PbGeZr2O6 (I4mm)

This crystal was modelled from PbTiO3 (P4mm) by replacing 50% of the Pb by Ge in an ordered pattern, then replacing Ti by Zr.

Method
PBE: plane-wave DFT (VASP), gave the structure
HSE03: hybrid DFT (VASP), at the PBE geometry
MACE-MPA-0: machine-learned potential, relaxed for itself

The cell's proportions changed by 22% as it relaxed. A machine-learned potential finds that this structure, once disturbed, distorts and gains at least 76 meV per atom. Spin-orbit coupling is left out of the properties listed below, though the crystal holds Pb.

Structure
The crystal is tetragonal (I4mm). Its primitive cell in extended XYZ format, in Å:
10
Lattice="-5.828 0 0 0 -5.828 0 2.914 2.914 4.3383" pbc="T T T"
O -1.384 -4.444 2.044
O -4.444 -1.384 2.044
O -4.444 -4.444 2.044
O -1.384 -1.384 2.044
O -2.914 0 0.061
O 0 -2.914 0.061
Zr 0 -2.914 2.456
Zr -2.914 0 2.456
Ge 0 0 0.962
Pb -2.914 -2.914 0.494

Zr has 6 O at 1.94 to 2.39 Å; Ge has 4 O at 2.24 Å; Pb has 8 O at 2.66 to 2.95 Å.

Properties
Property | Method and value
Band gap (eV) | PBE gives 1.74, HSE03 gives 2.44
Formation energy (eV/atom) | PBE gives −2.402, MACE-MPA-0 gives −2.502
Volume per atom (Å³) | PBE gives 14.74, MACE-MPA-0 gives 14.90
Harmonic-mean electron mass (m_e) | PBE gives 0.449
Harmonic-mean hole mass (m_e) | PBE gives 0.84
Mean electronic permittivity | PBE gives 5.86

In PBE the gap is indirect; the valence edge is mainly O p and Ge s; the conduction edge is mainly Pb p and Ge p.

Stability
At 0 K, PBE finds it unstable, with imaginary vibration at the zone centre (down to 154i cm⁻¹).

Computing times, on virtual CPUs of a shared server
Method | k-points | One run
PBE (VASP) | 5×5×5 | not given
TASK (GPAW) | 5×5×5 | 13 min on 8 CPUs
HSE03 (VASP) | 3×3×3 | not given
MACE-MPA-0 | n/a | under 1 s on 1 CPU
One run is the wall time to compute the 10-atom cell from scratch, at fixed geometry with those k-points, plus any analysis of its bands, orbitals and charges, which differs between methods.